Relaxed structures: CdZnTe2

Shear strain was applied to CdZnTe2 between [1-100] and [0001]. The strain is the decrease of the right angle between them, in hundredths of a radian. Indices refer to the conventional cell of the ordered crystal (R3m). On the cubic axes of the simpler crystal in which Zn and Cd aren't told apart, [0001] is of the type <111> and [1-100] is of the type <211>. Only the atoms relaxed in the strained cells.

CdZnTe2 (R3m), +1.2% shear strain between [1-100] and [0001], relaxed in PBEsol (Quantum ESPRESSO):
{"group": "Cm", "cell": {"a": 7.682, "b": 4.435, "c": 7.704, "beta": 108.72}, "sites": [["Cd", "2a", 0.0005, 0, 0.0052], ["Te", "2a", 0.1195, 0.5, 0.8582], ["Te", "2a", 0.1306, 0, 0.3889], ["Zn", "2a", 0.4994, 0, 0.4978]]}

CdZnTe2 (R3m), +1.2% shear strain between [1-100] and [0001], relaxed in PBE (CP2K):
{"group": "Cm", "cell": {"a": 7.844, "b": 4.528, "c": 7.857, "beta": 108.75}, "sites": [["Cd", "2a", 0.0007, 0, 0.0043], ["Te", "2a", 0.12, 0.5, 0.8587], ["Te", "2a", 0.1301, 0, 0.3886], ["Zn", "2a", 0.4992, 0, 0.4985]]}

CdZnTe2 (R3m), +2.4% shear strain between [1-100] and [0001], relaxed in PBEsol (Quantum ESPRESSO):
{"group": "Cm", "cell": {"a": 7.682, "b": 4.435, "c": 7.675, "beta": 108.11}, "sites": [["Cd", "2a", 0.4993, 0.5, 0.0052], ["Te", "2a", 0.1197, 0.5, 0.8582], ["Te", "2a", 0.1315, 0, 0.3889], ["Zn", "2a", 0.4995, 0, 0.4978]]}

CdZnTe2 (R3m), +2.4% shear strain between [1-100] and [0001], relaxed in PBE (CP2K):
{"group": "Cm", "cell": {"a": 7.844, "b": 4.528, "c": 7.828, "beta": 108.13}, "sites": [["Cd", "2a", 0.4996, 0.5, 0.0043], ["Te", "2a", 0.1202, 0.5, 0.8587], ["Te", "2a", 0.1309, 0, 0.3885], ["Zn", "2a", 0.4993, 0, 0.4985]]}

CdZnTe2 (R3m), +3.6% shear strain between [1-100] and [0001], relaxed in PBEsol (Quantum ESPRESSO):
{"group": "Cm", "cell": {"a": 7.683, "b": 4.435, "c": 7.646, "beta": 107.49}, "sites": [["Cd", "2a", 0.4982, 0.5, 0.0053], ["Te", "2a", 0.1198, 0.5, 0.8582], ["Te", "2a", 0.1324, 0, 0.3888], ["Zn", "2a", 0.4996, 0, 0.4978]]}

CdZnTe2 (R3m), +3.6% shear strain between [1-100] and [0001], relaxed in PBE (CP2K):
{"group": "Cm", "cell": {"a": 7.845, "b": 4.528, "c": 7.799, "beta": 107.51}, "sites": [["Cd", "2a", 0.4986, 0.5, 0.0043], ["Te", "2a", 0.1203, 0.5, 0.8587], ["Te", "2a", 0.1317, 0, 0.3885], ["Zn", "2a", 0.4994, 0, 0.4985]]}
